Relaxed structures from a DFT study of interstitial Ni in Ta3N5 (Cmcm)

They can include metastable forms and reference structures, such as a clean host or a free molecule. Learned potentials proposed many of the starting structures, and made any amorphous part.

A periodic cell (N100NiTa60, charge +2, atomic moments summing to 1.8 μB), relaxed in r2SCAN:
161
Lattice="5.8084 -5.1308 10.2984 5.8084 -5.1308 -10.2984 13.553 5.1308 0" pbc="T T T"
Ta 15.502 -1.373 -9.682
N 13.57 -1.981 -9.544
N 6.026 -4.658 -9.034
Ni 7.742 -4.757 -7.717
Ta 13.592 -3.126 -7.724
Ta 9.754 -3.028 -7.726
N 7.745 -2.569 -7.725
N 11.669 -2.44 -7.724
N 15.509 -2.436 -7.724
N 6.031 -4.658 -6.412
N 9.461 -4.66 -6.411
N 13.569 -4.656 -6.372
N 15.479 0.478 -6.371
N 9.695 -1.966 -5.935
N 13.569 -1.981 -5.904
N 17.437 -1.968 -5.915
N 21.301 -1.998 -5.913
Ta 9.677 -6.527 -5.76
Ta 11.649 -1.364 -5.754
Ta 15.5 -1.373 -5.765
Ta 19.371 -1.396 -5.759
Ta 7.745 -1.373 -5.738
Ta 5.819 -3.766 -4.519
Ta 9.678 -3.765 -4.518
Ta 13.561 -3.771 -4.529
Ta 17.43 -3.777 -4.529
Ta 15.489 1.362 -4.527
N 3.88 -3.169 -4.399
N 7.746 -3.158 -4.391
N 11.615 -3.175 -4.405
N 15.499 -3.172 -4.39
N 19.371 -3.157 -4.393
N 13.553 1.967 -4.378
N 9.745 -5.615 -3.935
N 13.559 -5.624 -3.92
N 7.744 -0.494 -3.929
N 11.627 -0.494 -3.92
N 15.495 -0.491 -3.923
N 19.307 -0.482 -3.938
N 11.621 -7.856 -2.56
Ta 9.688 -7.154 -2.569
Ta 13.557 -7.158 -2.584
N 5.813 -2.724 -2.588
N 9.68 -2.726 -2.588
N 13.552 -2.716 -2.577
N 17.43 -2.712 -2.576
N 21.305 -2.7 -2.575
Ta 3.88 -2.023 -2.58
Ta 7.749 -2.028 -2.565
Ta 11.625 -2.029 -2.576
Ta 15.496 -2.03 -2.582
Ta 19.362 -2.023 -2.57
N 11.621 2.419 -2.573
N 15.497 2.431 -2.574
Ta 13.554 3.108 -2.578
N 9.668 -5.62 -1.232
N 13.554 -5.625 -1.22
N 17.437 -5.625 -1.229
N 21.304 -5.622 -1.226
N 3.935 -0.484 -1.213
N 7.752 -0.493 -1.229
N 11.622 -0.495 -1.228
N 15.49 -0.496 -1.231
N 19.362 -0.486 -1.233
N 13.554 -8.289 -0.757
N 3.875 -3.155 -0.757
N 7.742 -3.164 -0.761
N 11.613 -3.169 -0.765
N 15.489 -3.172 -0.767
N 19.361 -3.164 -0.771
N 9.69 1.959 -0.759
N 13.561 1.973 -0.756
N 9.687 -8.3 -0.749
Ta 11.626 -8.896 -0.632
Ta 5.811 -3.771 -0.616
Ta 9.679 -3.765 -0.616
Ta 13.551 -3.761 -0.618
Ta 17.427 -3.769 -0.623
Ta 21.296 -3.769 -0.622
Ta 7.752 1.36 -0.62
Ta 11.621 1.354 -0.62
Ta 15.493 1.35 -0.629
Ta 9.648 -6.494 0.605
Ta 13.554 -6.504 0.591
Ta 17.459 -6.495 0.606
Ta 3.869 -1.395 0.612
Ta 7.747 -1.375 0.622
Ta 11.616 -1.379 0.62
Ta 15.486 -1.391 0.612
Ta 19.351 -1.374 0.613
Ta 13.564 3.736 0.612
N 11.603 -7.095 0.786
N 15.504 -7.096 0.785
N 5.806 -1.965 0.768
N 9.682 -1.983 0.76
N 13.55 -1.996 0.759
N 17.421 -1.986 0.754
N 21.282 -1.978 0.753
N 15.493 3.133 0.763
N 11.63 3.163 0.765
N 5.802 -4.652 1.221
N 9.664 -4.654 1.224
N 13.549 -4.669 1.229
N 17.439 -4.654 1.224
N 21.287 -4.652 1.222
N 7.76 0.474 1.223
N 11.624 0.474 1.223
N 15.489 0.46 1.216
N 3.656 0.471 1.263
Ta 11.541 -8.157 2.573
N 9.627 -7.566 2.574
Ta 5.806 -3.122 2.574
Ta 9.675 -3.118 2.575
Ta 13.546 -3.128 2.575
Ta 17.414 -3.123 2.575
Ta 21.255 -3.125 2.574
N 3.867 -2.447 2.575
N 7.742 -2.435 2.575
N 11.615 -2.438 2.575
N 15.485 -2.441 2.575
N 19.346 -2.422 2.575
Ta 11.627 2.004 2.574
Ta 15.491 1.962 2.574
N 13.566 2.684 2.574
N 5.804 -4.652 3.928
N 9.666 -4.654 3.926
N 13.55 -4.669 3.921
N 17.44 -4.654 3.925
N 11.625 0.474 3.927
N 15.49 0.46 3.933
N 11.603 -7.095 4.362
N 5.806 -1.964 4.381
N 9.681 -1.982 4.39
N 13.55 -1.996 4.391
N 17.42 -1.986 4.395
N 21.282 -1.978 4.396
Ta 9.648 -6.495 4.545
Ta 7.746 -1.375 4.529
Ta 11.615 -1.379 4.53
Ta 15.486 -1.391 4.538
Ta 19.351 -1.374 4.537
Ta 5.812 -3.771 5.764
Ta 9.68 -3.766 5.764
Ta 13.552 -3.761 5.767
Ta 17.428 -3.769 5.772
Ta 15.493 1.349 5.778
N 3.875 -3.155 5.906
N 7.743 -3.164 5.911
N 11.614 -3.169 5.915
N 15.49 -3.172 5.917
N 9.668 -5.62 6.382
N 11.621 -0.495 6.378
N 15.49 -0.496 6.381
N 19.361 -0.486 6.382
N 9.68 -2.725 7.738
N 13.553 -2.716 7.727
Ta 11.626 -2.029 7.726
Ta 15.496 -2.03 7.732
N 19.31 -0.483 9.087
N 11.614 -3.175 9.555
Ta 9.677 -3.764 9.665

A periodic cell (N100NiTa60, charge +4), relaxed in r2SCAN:
161
Lattice="5.8084 -5.1308 10.2984 5.8084 -5.1308 -10.2984 13.553 5.1308 0" pbc="T T T"
Ta 15.495 -1.371 -9.69
N 13.563 -1.97 -9.544
N 5.843 -4.655 -9.087
Ta 9.708 -3.126 -7.726
Ta 13.561 -3.107 -7.732
N 11.633 -2.421 -7.727
N 15.49 -2.395 -7.721
N 9.708 -4.66 -6.379
N 13.557 -4.661 -6.385
N 5.828 -4.63 -6.359
N 15.485 0.536 -6.343
N 9.712 -2.002 -5.908
N 13.561 -1.996 -5.897
N 17.414 -1.965 -5.91
N 21.286 -1.964 -5.914
Ta 9.659 -6.493 -5.782
Ta 7.808 -1.367 -5.754
Ta 11.636 -1.373 -5.762
Ta 15.488 -1.354 -5.771
Ta 19.348 -1.36 -5.771
Ta 5.83 -3.766 -4.509
Ta 9.694 -3.768 -4.52
Ta 13.554 -3.776 -4.52
Ta 17.406 -3.754 -4.529
Ta 15.494 1.372 -4.476
N 7.756 -3.164 -4.377
N 11.628 -3.163 -4.381
N 3.889 -3.097 -4.438
N 15.481 -3.133 -4.394
N 19.33 -3.126 -4.383
N 13.556 -5.666 -3.95
N 9.661 -5.628 -3.932
N 7.809 -0.493 -3.913
N 11.647 -0.484 -3.908
N 15.485 -0.467 -3.906
N 19.334 -0.468 -3.912
N 11.601 -7.788 -2.587
N 5.797 -2.666 -2.576
N 9.689 -2.725 -2.559
N 13.551 -2.734 -2.569
N 17.408 -2.708 -2.564
N 21.268 -2.683 -2.562
Ta 3.861 -1.993 -2.556
Ta 7.757 -2.022 -2.565
Ta 11.624 -2.027 -2.562
Ta 15.48 -2.021 -2.559
Ta 19.335 -2.002 -2.566
N 15.494 2.405 -2.588
N 11.645 2.475 -2.585
Ta 13.576 3.143 -2.561
Ta 9.622 -7.112 -2.547
Ta 13.556 -7.102 -2.523
N 9.645 -5.604 -1.205
N 13.556 -5.619 -1.218
N 17.457 -5.603 -1.221
N 21.305 -5.594 -1.222
N 3.941 -0.475 -1.243
N 7.752 -0.483 -1.217
N 11.613 -0.488 -1.215
N 15.478 -0.488 -1.219
N 19.358 -0.472 -1.209
N 9.675 -8.28 -0.756
N 13.557 -8.308 -0.77
N 7.738 -3.164 -0.753
N 3.865 -3.142 -0.78
N 9.697 1.982 -0.766
N 13.565 1.992 -0.781
N 11.614 -3.159 -0.746
N 15.479 -3.158 -0.747
N 19.35 -3.144 -0.746
Ta 11.612 -8.887 -0.608
Ta 13.547 -3.754 -0.597
Ta 17.415 -3.752 -0.614
Ta 5.805 -3.749 -0.612
Ta 9.682 -3.746 -0.605
Ta 21.286 -3.747 -0.625
Ta 7.76 1.375 -0.62
Ta 11.622 1.368 -0.618
Ta 15.489 1.356 -0.609
Ta 9.684 -6.502 0.614
Ta 13.564 -6.513 0.638
Ta 17.435 -6.506 0.621
Ta 3.875 -1.379 0.619
Ta 7.744 -1.354 0.615
Ta 11.611 -1.365 0.625
Ta 15.475 -1.371 0.627
Ta 19.345 -1.37 0.606
Ta 13.551 3.748 0.612
N 11.621 -7.11 0.764
N 15.501 -7.114 0.754
N 5.815 -1.986 0.787
N 9.668 -1.989 0.788
N 13.537 -1.98 0.772
N 17.414 -1.972 0.774
N 21.294 -1.95 0.781
N 11.619 3.162 0.753
N 15.495 3.167 0.76
N 5.739 -4.653 1.25
N 13.545 -4.664 1.231
N 17.394 -4.655 1.228
N 21.295 -4.638 1.228
N 3.876 0.474 1.216
N 7.755 0.49 1.226
N 11.621 0.491 1.222
N 15.481 0.486 1.224
N 9.741 -4.662 1.26
Ta 21.294 -3.151 2.538
Ta 11.674 -8.277 2.554
N 9.698 -7.601 2.594
N 13.582 -7.575 2.568
Ta 5.819 -3.135 2.562
Ta 9.659 -3.14 2.568
Ta 13.533 -3.135 2.58
Ta 17.363 -3.149 2.555
N 3.884 -2.461 2.582
N 11.589 -2.472 2.591
N 19.346 -2.47 2.594
N 7.739 -2.404 2.595
N 15.465 -2.441 2.574
Ta 11.61 2.03 2.57
Ta 15.476 2.025 2.573
N 13.544 2.729 2.566
N 13.608 -4.654 3.934
N 17.416 -4.642 3.947
N 11.587 0.486 3.915
N 15.425 0.496 3.92
N 6.141 -4.686 3.988
N 9.35 -4.689 3.993
N 11.68 -7.054 4.371
Ta 9.773 -6.624 4.434
N 5.791 -2.031 4.444
N 9.685 -2.03 4.448
N 13.531 -1.982 4.388
N 17.369 -1.92 4.373
N 21.301 -1.869 4.418
Ta 19.271 -1.493 4.429
Ta 7.739 -1.37 4.482
Ta 11.616 -1.35 4.516
Ta 15.434 -1.35 4.53
Ni 7.744 -5.13 5.151
Ta 13.607 -3.777 5.777
Ta 17.425 -3.777 5.791
Ta 15.426 1.371 5.763
Ta 5.717 -3.635 5.871
Ta 9.77 -3.636 5.876
N 7.741 -3.262 5.881
N 3.81 -3.203 5.936
N 11.673 -3.207 5.934
N 15.511 -3.145 5.919
N 19.357 -3.098 5.857
N 9.346 -5.573 6.317
N 19.696 -0.44 6.312
N 11.625 -0.486 6.359
N 15.434 -0.473 6.372
N 9.695 -2.658 7.711
N 13.577 -2.686 7.732
Ta 15.51 -1.993 7.727
Ta 11.679 -1.979 7.751
N 19.3 -0.466 9.044
N 11.628 -3.155 9.531
Ta 9.698 -3.757 9.699

A periodic cell (N100NiTa60), relaxed in r2SCAN:
161
Lattice="5.8084 -5.1308 10.2984 5.8084 -5.1308 -10.2984 13.553 5.1308 0" pbc="T T T"
Ta 15.485 -1.382 -9.686
N 13.551 -1.99 -9.545
N 5.795 -4.656 -9.078
Ta 9.674 -3.138 -7.737
Ta 13.547 -3.13 -7.731
N 11.612 -2.456 -7.728
N 15.481 -2.438 -7.727
N 5.797 -4.658 -6.381
N 9.677 -4.675 -6.386
N 13.561 -4.662 -6.378
N 15.479 0.471 -6.383
N 9.677 -1.998 -5.916
N 13.548 -1.986 -5.914
N 17.415 -1.985 -5.908
N 21.292 -1.969 -5.911
Ta 7.742 -1.384 -5.778
Ta 11.614 -1.39 -5.773
Ta 15.482 -1.381 -5.773
Ta 19.344 -1.377 -5.77
Ta 9.679 -6.51 -5.749
Ta 5.807 -3.775 -4.542
Ta 9.681 -3.774 -4.544
Ta 13.556 -3.777 -4.534
Ta 17.425 -3.781 -4.535
Ta 15.488 1.354 -4.545
N 3.87 -3.173 -4.394
N 7.744 -3.179 -4.395
N 11.616 -3.179 -4.397
N 15.489 -3.175 -4.395
N 19.359 -3.171 -4.394
N 13.553 1.959 -4.393
N 9.681 -5.638 -3.937
N 13.565 -5.627 -3.924
N 7.751 -0.5 -3.934
N 11.617 -0.5 -3.93
N 15.491 -0.496 -3.931
N 19.348 -0.492 -3.927
N 11.62 -7.844 -2.578
Ta 9.684 -7.17 -2.57
Ta 13.561 -7.166 -2.577
N 5.812 -2.71 -2.577
N 9.687 -2.722 -2.589
N 13.555 -2.718 -2.584
N 17.426 -2.726 -2.585
N 21.299 -2.716 -2.581
Ta 3.875 -2.025 -2.587
Ta 7.759 -2.03 -2.582
Ta 11.625 -2.032 -2.58
Ta 15.493 -2.035 -2.582
Ta 19.363 -2.034 -2.581
N 11.616 2.415 -2.583
N 15.487 2.419 -2.576
Ta 13.547 3.103 -2.578
N 9.683 -5.629 -1.233
N 13.558 -5.631 -1.229
N 17.426 -5.65 -1.231
N 21.295 -5.627 -1.231
N 3.869 -0.504 -1.239
N 7.764 -0.498 -1.236
N 11.622 -0.498 -1.233
N 15.476 -0.501 -1.239
N 19.377 -0.5 -1.238
N 9.677 -8.304 -0.765
N 13.552 -8.308 -0.765
N 7.762 -3.17 -0.767
N 11.624 -3.176 -0.77
N 15.49 -3.182 -0.775
N 19.359 -3.181 -0.774
N 9.679 1.958 -0.769
N 13.538 1.964 -0.764
Ta 5.827 -3.774 -0.661
N 3.872 -3.212 -0.742
Ta 15.471 1.357 -0.662
Ta 11.615 -8.904 -0.622
Ta 9.69 -3.775 -0.624
Ta 13.558 -3.778 -0.623
Ta 17.424 -3.79 -0.634
Ta 21.292 -3.776 -0.622
Ta 7.747 1.352 -0.625
Ta 11.611 1.354 -0.621
Ta 9.67 -6.512 0.612
Ta 13.549 -6.515 0.613
Ta 17.424 -6.526 0.611
Ta 3.872 -1.395 0.592
Ta 7.755 -1.381 0.611
Ta 11.629 -1.383 0.611
Ta 15.514 -1.387 0.613
Ta 19.335 -1.386 0.613
Ta 13.545 3.753 0.613
N 17.425 -2.067 0.729
N 11.612 -7.111 0.755
N 15.485 -7.127 0.752
N 5.826 -1.962 0.756
N 9.698 -1.991 0.753
N 13.568 -1.985 0.753
N 21.284 -1.98 0.753
N 11.603 3.143 0.753
N 15.471 3.167 0.757
N 5.831 -4.663 1.238
N 9.678 -4.662 1.22
N 13.554 -4.663 1.221
N 17.42 -4.686 1.224
N 21.29 -4.66 1.221
N 3.867 0.458 1.224
N 7.756 0.47 1.22
N 11.617 0.468 1.221
N 15.466 0.467 1.238
Ni 17.426 0.932 1.163
N 3.871 -2.555 2.534
Ta 11.608 -8.254 2.565
N 9.672 -7.572 2.566
N 13.548 -7.578 2.568
Ta 5.835 -3.101 2.602
Ta 9.689 -3.124 2.566
Ta 13.557 -3.125 2.565
Ta 17.42 -3.147 2.567
Ta 21.286 -3.122 2.563
N 7.774 -2.421 2.574
N 11.626 -2.443 2.569
N 15.497 -2.44 2.567
N 19.35 -2.439 2.566
Ta 11.603 2.006 2.568
Ta 15.457 2.029 2.602
N 13.522 2.711 2.574
N 5.842 -4.653 3.93
N 9.681 -4.663 3.922
N 13.559 -4.665 3.914
N 17.421 -4.668 3.92
N 11.615 0.468 3.918
N 15.453 0.477 3.93
N 11.613 -7.112 4.381
N 5.813 -1.969 4.389
N 9.692 -1.987 4.391
N 13.559 -1.989 4.383
N 17.425 -1.983 4.383
N 21.292 -1.985 4.38
Ta 9.676 -6.516 4.519
Ta 7.76 -1.379 4.531
Ta 11.624 -1.381 4.527
Ta 15.49 -1.378 4.528
Ta 19.358 -1.378 4.528
Ta 5.815 -3.776 5.77
Ta 9.686 -3.777 5.763
Ta 13.559 -3.779 5.758
Ta 17.427 -3.778 5.762
Ta 15.486 1.353 5.771
N 3.874 -3.178 5.907
N 7.75 -3.174 5.908
N 11.622 -3.183 5.904
N 15.492 -3.172 5.903
N 9.679 -5.636 6.371
N 11.625 -0.503 6.37
N 15.498 -0.496 6.374
N 19.352 -0.495 6.374
N 9.683 -2.724 7.721
N 13.557 -2.72 7.716
Ta 11.622 -2.043 7.719
Ta 15.492 -2.032 7.72
N 19.351 -0.492 9.066
N 11.616 -3.197 9.528
Ta 9.68 -3.782 9.683

A periodic cell (N100NiTa60, charge +1, atomic moments summing to 0.9 μB), relaxed in r2SCAN:
161
Lattice="5.8084 -5.1308 10.2984 5.8084 -5.1308 -10.2984 13.553 5.1308 0" pbc="T T T"
Ta 15.489 -1.362 -9.676
N 13.554 -1.964 -9.542
N 5.8 -4.637 -9.075
Ta 9.698 -3.083 -7.754
Ta 13.553 -3.109 -7.724
N 11.624 -2.414 -7.728
N 15.481 -2.425 -7.728
Ni 7.746 -4.956 -6.468
N 5.82 -4.655 -6.391
N 9.672 -4.655 -6.391
N 13.561 -4.644 -6.373
N 15.478 0.488 -6.374
N 9.678 -1.976 -5.911
N 13.543 -1.968 -5.907
N 17.391 -1.976 -5.911
N 21.299 -1.816 -5.945
Ta 7.746 -1.357 -5.76
Ta 11.608 -1.359 -5.766
Ta 15.467 -1.363 -5.766
Ta 9.734 -6.548 -5.735
Ta 19.309 -1.417 -5.735
Ta 5.802 -3.754 -4.499
Ta 9.692 -3.755 -4.5
Ta 13.554 -3.762 -4.53
Ta 17.413 -3.766 -4.526
Ta 15.487 1.373 -4.531
N 3.874 -3.161 -4.388
N 7.747 -3.152 -4.378
N 11.618 -3.156 -4.389
N 15.485 -3.161 -4.381
N 19.363 -3.147 -4.403
N 13.552 1.975 -4.386
N 9.75 -5.609 -3.911
N 13.565 -5.613 -3.923
N 7.757 -0.472 -3.923
N 11.608 -0.473 -3.924
N 15.478 -0.478 -3.923
N 19.299 -0.478 -3.911
N 11.624 -7.836 -2.575
Ta 9.694 -7.139 -2.565
Ta 13.564 -7.148 -2.577
N 5.812 -2.698 -2.576
N 9.686 -2.697 -2.576
N 13.555 -2.694 -2.573
N 17.425 -2.701 -2.576
N 21.301 -2.684 -2.579
Ta 3.875 -2.011 -2.57
Ta 7.753 -2.004 -2.563
Ta 11.628 -2.005 -2.572
Ta 15.493 -2.01 -2.574
Ta 19.36 -2.007 -2.564
N 11.62 2.432 -2.571
N 15.493 2.432 -2.571
Ta 13.557 3.114 -2.57
N 9.676 -5.607 -1.224
N 13.558 -5.609 -1.226
N 17.433 -5.606 -1.228
N 21.3 -5.606 -1.223
N 3.88 -0.48 -1.223
N 7.752 -0.477 -1.224
N 11.627 -0.477 -1.225
N 15.495 -0.472 -1.223
N 19.369 -0.476 -1.222
N 9.682 -8.285 -0.762
N 13.556 -8.287 -0.761
N 3.878 -3.152 -0.755
N 7.749 -3.153 -0.76
N 11.62 -3.154 -0.761
N 19.363 -3.154 -0.761
N 15.491 -3.149 -0.759
N 9.684 1.977 -0.759
N 13.556 1.978 -0.754
Ta 11.62 -8.89 -0.626
Ta 5.813 -3.756 -0.613
Ta 9.684 -3.754 -0.614
Ta 13.556 -3.753 -0.619
Ta 17.426 -3.754 -0.62
Ta 21.299 -3.754 -0.615
Ta 7.747 1.376 -0.616
Ta 11.621 1.374 -0.617
Ta 15.494 1.38 -0.622
Ta 9.672 -6.492 0.615
Ta 13.555 -6.488 0.606
Ta 17.435 -6.485 0.613
Ta 3.884 -1.361 0.623
Ta 7.752 -1.362 0.625
Ta 11.62 -1.366 0.619
Ta 15.491 -1.362 0.617
Ta 19.361 -1.367 0.62
Ta 13.547 3.771 0.622
N 11.617 -7.088 0.757
N 15.492 -7.088 0.755
N 5.816 -1.965 0.763
N 9.687 -1.968 0.76
N 13.557 -1.967 0.76
N 17.425 -1.964 0.761
N 21.296 -1.966 0.761
N 11.616 3.166 0.762
N 15.492 3.176 0.762
N 5.814 -4.646 1.226
N 9.681 -4.644 1.225
N 13.556 -4.643 1.227
N 17.424 -4.638 1.226
N 21.295 -4.64 1.225
N 3.885 0.493 1.223
N 7.747 0.489 1.226
N 11.611 0.486 1.225
N 15.489 0.493 1.23
Ta 11.597 -8.213 2.545
Ta 15.488 2.028 2.546
N 13.554 -7.575 2.579
N 9.672 -7.55 2.572
Ta 5.819 -3.117 2.57
Ta 9.685 -3.112 2.574
Ta 13.552 -3.106 2.575
Ta 17.421 -3.104 2.576
Ta 21.288 -3.108 2.578
N 3.885 -2.437 2.583
N 7.756 -2.427 2.569
N 11.622 -2.425 2.574
N 15.49 -2.404 2.58
N 19.359 -2.423 2.577
Ta 11.605 2.015 2.568
N 13.544 2.692 2.583
N 5.821 -4.647 3.929
N 9.689 -4.647 3.925
N 13.561 -4.641 3.925
N 17.415 -4.638 3.924
N 11.61 0.486 3.927
N 15.492 0.536 3.948
N 11.621 -7.107 4.388
N 5.846 -1.978 4.387
N 9.692 -1.974 4.389
N 13.561 -1.957 4.386
N 17.423 -1.956 4.388
N 21.3 -1.968 4.392
Ta 9.685 -6.497 4.534
Ta 7.767 -1.364 4.531
Ta 11.624 -1.364 4.53
Ta 19.364 -1.366 4.533
Ta 15.492 -1.343 4.523
Ta 5.83 -3.767 5.773
Ta 9.694 -3.763 5.768
Ta 17.426 -3.751 5.766
Ta 13.562 -3.749 5.768
Ta 15.493 1.357 5.795
N 7.758 -3.164 5.915
N 11.628 -3.156 5.911
N 3.878 -3.148 5.895
N 15.494 -3.119 5.903
N 9.69 -5.614 6.377
N 11.621 -0.482 6.377
N 15.493 -0.462 6.392
N 19.368 -0.483 6.38
N 9.689 -2.7 7.725
N 13.561 -2.698 7.726
Ta 11.628 -2.016 7.726
Ta 15.496 -2.014 7.739
N 19.361 -0.481 9.076
N 11.621 -3.154 9.538
Ta 9.686 -3.757 9.672

A periodic cell (N100NiTa60, charge +3, atomic moments summing to 0.9 μB), relaxed in r2SCAN:
161
Lattice="5.8084 -5.1308 10.2984 5.8084 -5.1308 -10.2984 13.553 5.1308 0" pbc="T T T"
Ta 15.499 -1.368 -9.692
N 13.557 -1.961 -9.555
N 5.829 -4.645 -9.088
Ta 13.557 -3.092 -7.768
Ta 9.695 -3.111 -7.739
N 11.624 -2.42 -7.74
N 15.491 -2.407 -7.733
N 9.71 -4.653 -6.395
N 5.804 -4.644 -6.386
N 13.561 -4.648 -6.416
N 15.472 0.491 -6.378
N 9.694 -1.981 -5.924
N 13.556 -2.031 -5.899
N 17.413 -1.969 -5.917
N 21.294 -1.955 -5.919
Ta 9.67 -6.488 -5.785
Ta 7.764 -1.371 -5.774
Ta 11.627 -1.383 -5.775
Ta 15.482 -1.377 -5.768
Ta 19.344 -1.364 -5.778
Ta 15.489 1.387 -4.579
Ta 5.821 -3.761 -4.543
Ta 9.689 -3.765 -4.542
Ta 13.554 -3.779 -4.507
Ta 17.413 -3.76 -4.537
N 7.757 -3.158 -4.409
N 11.628 -3.18 -4.396
N 15.481 -3.15 -4.393
N 19.344 -3.15 -4.401
N 3.882 -3.131 -4.393
N 13.546 1.999 -4.391
N 13.554 -5.716 -4.002
N 9.67 -5.619 -3.945
N 7.767 -0.486 -3.934
N 11.63 -0.493 -3.933
N 19.354 -0.477 -3.936
N 15.483 -0.448 -3.925
N 15.49 2.799 -2.725
N 11.601 -7.807 -2.597
Ta 9.664 -7.133 -2.579
N 5.851 -2.718 -2.586
N 9.694 -2.714 -2.586
N 13.557 -2.739 -2.591
N 17.412 -2.695 -2.581
N 21.28 -2.704 -2.579
Ta 7.772 -2.019 -2.591
Ta 11.626 -2.023 -2.585
Ta 15.49 -2.001 -2.582
Ta 19.353 -2.012 -2.591
N 11.582 2.405 -2.582
Ta 13.554 -7.138 -2.529
Ta 3.939 -2.047 -2.538
Ta 13.486 3.084 -2.535
N 9.675 -5.609 -1.237
N 13.559 -5.623 -1.238
N 17.429 -5.602 -1.236
N 21.299 -5.612 -1.234
N 3.953 -0.481 -1.235
N 7.748 -0.487 -1.236
N 11.617 -0.492 -1.232
N 15.481 -0.465 -1.232
N 19.365 -0.482 -1.237
N 9.67 -8.28 -0.771
N 13.552 -8.316 -0.776
N 3.855 -3.183 -0.809
N 7.752 -3.162 -0.768
N 11.622 -3.164 -0.767
N 19.352 -3.155 -0.768
N 15.481 -3.135 -0.761
N 9.682 1.968 -0.758
N 13.576 1.951 -0.804
Ta 11.597 -8.884 -0.636
Ta 5.832 -3.765 -0.629
Ta 9.687 -3.755 -0.63
Ta 13.547 -3.763 -0.614
Ta 17.422 -3.754 -0.631
Ta 21.288 -3.762 -0.638
Ta 7.749 1.365 -0.634
Ta 11.601 1.353 -0.62
Ta 15.491 1.343 -0.524
Ta 9.677 -6.501 0.587
Ta 13.551 -6.508 0.623
Ta 17.424 -6.496 0.607
Ta 3.877 -1.356 0.615
Ta 7.742 -1.368 0.597
Ta 11.613 -1.374 0.613
Ta 15.484 -1.406 0.606
Ta 19.356 -1.375 0.586
Ta 13.552 3.77 0.618
N 11.612 -7.11 0.746
N 15.489 -7.108 0.742
N 5.804 -1.986 0.745
N 11.627 3.153 0.746
N 9.678 -1.977 0.753
N 13.547 -1.987 0.758
N 17.425 -1.97 0.761
N 21.294 -1.97 0.76
N 15.493 3.169 0.761
N 5.818 -4.654 1.212
N 9.671 -4.654 1.214
N 13.541 -4.66 1.219
N 17.407 -4.645 1.215
N 21.305 -4.644 1.217
N 3.872 0.485 1.209
N 7.74 0.484 1.213
N 11.617 0.479 1.218
N 15.491 0.481 1.224
Ta 5.797 -3.138 2.546
Ta 9.682 -3.141 2.546
Ta 21.295 -3.122 2.545
Ta 11.644 -8.256 2.559
N 9.687 -7.552 2.577
N 13.561 -7.565 2.559
Ta 13.537 -3.123 2.574
Ta 17.395 -3.134 2.563
N 7.74 -2.455 2.559
N 3.882 -2.417 2.575
N 11.602 -2.429 2.577
N 15.481 -2.436 2.563
N 19.354 -2.424 2.579
Ta 11.61 2.024 2.562
Ta 15.485 2.04 2.596
N 13.549 2.71 2.569
N 5.707 -4.665 3.91
N 9.776 -4.666 3.911
N 17.439 -4.659 3.917
N 13.571 -4.649 3.917
N 11.588 0.485 3.91
N 15.472 0.495 3.913
N 11.631 -7.095 4.381
Ta 9.708 -6.537 4.421
N 5.833 -2.014 4.423
N 9.653 -2.013 4.423
N 13.546 -1.96 4.373
N 17.415 -1.968 4.383
N 21.298 -1.95 4.355
Ta 19.332 -1.405 4.42
Ta 7.744 -1.311 4.417
Ta 11.625 -1.356 4.513
Ta 15.477 -1.359 4.519
Ta 5.733 -3.701 5.721
Ta 9.758 -3.7 5.721
Ta 13.582 -3.766 5.759
Ta 17.424 -3.774 5.758
Ta 15.457 1.367 5.768
N 3.832 -3.166 5.91
N 11.653 -3.163 5.911
N 15.495 -3.151 5.891
N 7.743 -3.543 6.046
N 9.586 -5.593 6.389
N 11.618 -0.483 6.355
N 15.472 -0.483 6.362
N 19.455 -0.464 6.39
Ni 7.744 -5.455 6.64
N 9.693 -2.673 7.699
N 13.56 -2.707 7.721
Ta 11.629 -1.998 7.727
Ta 15.474 -2.015 7.717
N 19.278 -0.48 9.064
N 11.623 -3.147 9.529
Ta 9.703 -3.753 9.666
